Relaxed structures: PtSe2

The amount of P in PtSe2 was varied, by putting it in place of one Se atom in cells of 27, 18 and 9 atoms. In each cell the atoms and the lattice relaxed.

P substituting for Se in PtSe2 (P-3m1), 5.56% P, relaxed in r2SCAN+D3(BJ) (VASP):
{"group": "R3m", "cell": {"a": 11.21, "c": 15.203}, "sites": [["P", "3a", 0, 0, 0.9641], ["Pt", "9b", 0.1094, 0.2188, 0.8908], ["Pt", "9b", 0.1109, 0.2218, 0.2217], ["Pt", "9b", 0.1109, 0.5554, 0.2231], ["Se", "3a", 0, 0, 0.3057], ["Se", "3a", 0, 0, 0.6407], ["Se", "9b", 0.2178, 0.1089, 0.1351], ["Se", "9b", 0.2206, 0.1103, 0.8062], ["Se", "9b", 0.222, 0.111, 0.4716], ["Se", "18c", 0.0005, 0.3343, 0.6407]]}

P substituting for Se in PtSe2 (P-3m1), 5.56% P, relaxed in rev-vdW-DF2 (VASP):
{"group": "R3m", "cell": {"a": 11.332, "c": 14.833}, "sites": [["P", "3a", 0, 0, 0.9663], ["Pt", "9b", 0.1093, 0.2186, 0.8907], ["Pt", "9b", 0.1107, 0.5553, 0.223], ["Pt", "9b", 0.1109, 0.2218, 0.222], ["Se", "3a", 0, 0, 0.3089], ["Se", "3a", 0, 0, 0.6431], ["Se", "9b", 0.2178, 0.1089, 0.133], ["Se", "9b", 0.2205, 0.1102, 0.8033], ["Se", "9b", 0.222, 0.111, 0.469], ["Se", "18c", 0.0005, 0.3326, 0.9765]]}

P substituting for Se in PtSe2 (P-3m1), 8.33% P, relaxed in r2SCAN+D3(BJ) (VASP):
{"group": "P31m", "cell": {"a": 6.474, "c": 9.97}, "sites": [["P", "1a", 0, 0, 0.3828], ["Pt", "3c", 0, 0.3273, 0.4921], ["Pt", "3c", 0, 0.3339, 0.0044], ["Se", "1a", 0, 0, 0.8749], ["Se", "2b", "1/3", "2/3", 0.3655], ["Se", "2b", "1/3", "2/3", 0.8751], ["Se", "3c", 0, 0.6709, 0.1338], ["Se", "3c", 0, 0.6725, 0.6234]]}

P substituting for Se in PtSe2 (P-3m1), 8.33% P, relaxed in rev-vdW-DF2 (VASP):
{"group": "P31m", "cell": {"a": 6.538, "c": 9.816}, "sites": [["P", "1a", 0, 0, 0.3814], ["Pt", "3c", 0, 0.3269, 0.4941], ["Pt", "3c", 0, 0.3341, 0.0024], ["Se", "1a", 0, 0, 0.8702], ["Se", "2b", "1/3", "2/3", 0.3646], ["Se", "2b", "1/3", "2/3", 0.8706], ["Se", "3c", 0, 0.6711, 0.1349], ["Se", "3c", 0, 0.6718, 0.6279]]}

P substituting for Se in PtSe2 (P-3m1), 16.7% P, relaxed in r2SCAN+D3(BJ) (VASP):
9
Lattice="1.8648 -3.23 -4.8873 -3.7297 0 -4.8873 1.8648 3.23 -4.8873" pbc="T T T"
Pt 0.035 0.022 -9.81
Se -1.875 -1.098 -8.494
Se 1.851 -1.057 -8.494
Se 0.024 2.156 -8.494
Se -1.865 1.077 -6.192
Se 1.865 1.077 -6.191
P 0 -2.153 -6.015
Pt 1.828 -3.21 -4.922
Pt 0.002 -0.042 -4.922

P substituting for Se in PtSe2 (P-3m1), 16.7% P, relaxed in rev-vdW-DF2 (VASP):
9
Lattice="1.8803 -3.2568 -4.8555 -3.7606 0 -4.8555 1.8803 3.2568 -4.8555" pbc="T T T"
Pt 0.038 0.024 -9.746
Se -1.886 -1.105 -8.418
Se 1.866 -1.071 -8.418
Se 0.02 2.176 -8.418
Se -1.88 1.086 -6.17
Se 1.88 1.086 -6.171
P 0 -2.171 -5.998
Pt 1.84 -3.236 -4.891
Pt 0.002 -0.045 -4.891
